Relaxed structures: Nb2CAs

In Nb2CAs, every C atom was replaced by B or Si. Each began in the structure of Nb2CAs, and the atoms and the lattice relaxed within its symmetry.

Nb2CAs (P63/mmc), relaxed in PBEsol (VASP):
{"group": "P6_3/mmc", "cell": {"a": 3.301, "c": 11.894}, "sites": [["As", "2d", "1/3", "2/3", 0.75], ["C", "2a", 0, 0, 0], ["Nb", "4f", "1/3", "2/3", 0.0943]]}

Nb2CAs (P63/mmc), relaxed in PBE (ABINIT):
{"group": "P6_3/mmc", "cell": {"a": 3.334, "c": 11.99}, "sites": [["As", "2d", "1/3", "2/3", 0.75], ["C", "2a", 0, 0, 0], ["Nb", "4f", "1/3", "2/3", 0.094]]}

Nb2BAs (P63/mmc), relaxed in PBE (ABINIT):
{"group": "P6_3/mmc", "cell": {"a": 3.381, "c": 12.09}, "sites": [["As", "2d", "1/3", "2/3", 0.75], ["B", "2a", 0, 0, 0], ["Nb", "4f", "1/3", "2/3", 0.1001]]}

Nb2SiAs (P63/mmc), relaxed in PBE (ABINIT):
{"group": "P6_3/mmc", "cell": {"a": 3.673, "c": 12.092}, "sites": [["As", "2d", "1/3", "2/3", 0.75], ["Nb", "4f", "1/3", "2/3", 0.1112], ["Si", "2a", 0, 0, 0]]}

Nb2BAs (P63/mmc), held on the lattice of Nb2CAs, relaxed in PBEsol (VASP):
{"group": "P6_3/mmc", "cell": {"a": 3.301, "c": 11.894}, "sites": [["As", "2d", "1/3", "2/3", 0.75], ["B", "2a", 0, 0, 0], ["Nb", "4f", "1/3", "2/3", 0.1009]]}

Nb2BAs (P63/mmc), held on the lattice of Nb2CAs, relaxed in PBE (ABINIT):
{"group": "P6_3/mmc", "cell": {"a": 3.334, "c": 11.99}, "sites": [["As", "2d", "1/3", "2/3", 0.75], ["B", "2a", 0, 0, 0], ["Nb", "4f", "1/3", "2/3", 0.1005]]}
